Relaxed structures: Na2AuSb

In Na2AuSb, a fraction x of the Sb atoms was replaced by As. Every composition used one cell of 8 atoms with 2 of these sites, and the atoms and the lattice relaxed.

Na2AuSb (Cmcm), relaxed in PBE (VASP):
{"group": "Cmcm", "cell": {"a": 9.375, "b": 7.513, "c": 6.004}, "sites": [["Au", "4b", 0, 0.5, 0], ["Na", "8g", 0.179, 0.1666, 0.75], ["Sb", "4c", 0, 0.2021, 0.25]]}

Na4Au2SbAs (Amm2), relaxed in PBE (VASP):
{"group": "Amm2", "cell": {"a": 5.947, "b": 9.161, "c": 7.317}, "sites": [["As", "2b", 0.5, 0, 0.7933], ["Au", "4c", 0.2521, 0, 0.5126], ["Na", "4d", 0, 0.176, 0.8342], ["Na", "4e", 0.5, 0.1843, 0.1533], ["Sb", "2a", 0, 0, 0.2066]]}

Na2AuAs (Cmcm), relaxed in PBE (VASP):
{"group": "Cmcm", "cell": {"a": 8.919, "b": 7.066, "c": 5.918}, "sites": [["As", "4c", 0, 0.2101, 0.25], ["Au", "4b", 0, 0.5, 0], ["Na", "8g", 0.1809, 0.1545, 0.75]]}
